Crystal record: K2LuAlO4 (P2/m)

This crystal was derived from K2ScInO4 (P2/m) by replacing Sc by Lu, then replacing In by Al.

Method
The geometry is from r2SCAN (our DFT code, 500 eV cutoff) under symmetry constraints. Single-point runs followed with the hybrid HSE06 (VASP). Values from PBEsol (our DFT code) and the machine-learned potential MACE-MPA-0+D3(BJ) follow a separate relaxation.

Computing times, on virtual CPUs of a shared AMD EPYC server
Method | k-points | One run
r2SCAN (our DFT code) | 5×8×4 | 54 s on 1 CPU
PBEsol (our DFT code) | 5×8×4 | 26 s on 1 CPU
r2SCAN (our DFT code, second run) | 5×8×4 | 32 s on 1 CPU
MVS (VASP) | 5×8×4 | not given
DD-RSH-CAM (VASP) | 3×4×3 | not given
HSE06 (VASP) | 3×4×3 | not given
HSE06+BSE (VASP) | 5×7×4 | not given
MACE-MPA-0+D3(BJ) | n/a | under 1 s on 1 CPU
One run is the wall time to compute the 8-atom cell from scratch, at fixed geometry with those k-points, plus any analysis of its bands, orbitals and charges, which differs between methods. One run of DD-RSH-CAM (VASP) leaves out the run for its permittivity. The time of a method with +BSE in its name includes its semilocal bands and screening, but not the run whose gap it borrows.

Structure
The crystal is monoclinic (P2/m). Its primitive cell in fractional coordinates:
a, b, c = 5.472, 3.182, 6.365 Å; α, β, γ = 90°, 106.74°, 90°
O 0.2574 0 0.6749
O 0.7426 0 0.3251
O 0.2969 0.5 0.3267
O 0.7031 0.5 0.6733
K 0 0 0
K 0.5 0.5 0
Lu 0 0.5 0.5
Al 0.5 0 0.5

K has 6 O at 2.62 to 2.82 Å; Lu has 6 O at 2.20 to 2.21 Å; Al has 6 O at 1.96 to 2.07 Å.

Properties
Property | r2SCAN | HSE06 | PBEsol | MACE-MPA-0+D3(BJ)
Band gap (eV) | 3.70 | 4.89 | 3.08 | n/a
Formation energy (eV/atom) | −2.704 | n/a | −2.527 | −2.742
Volume per atom (Å³) | 13.27 | n/a | 13.15 | 13.30
Mean static permittivity | 27.5 | n/a | 20.3 | n/a
Bulk modulus (GPa) | n/a | n/a | 107 | 106
Harmonic-mean electron mass (m_e) | 0.423 | n/a | 0.382 | n/a
Harmonic-mean hole mass (m_e) | 1.42 | n/a | 1.34 | n/a
Mean electronic permittivity | 3.31 | n/a | 3.60 | n/a

In r2SCAN the gap is indirect; the valence edge is mainly O p and Lu f. The hybrid DD-RSH-CAM in the program VASP disagrees on the band gap, giving 6.76 eV.

Stability
At 0 K, r2SCAN finds no imaginary vibration at the zone centre.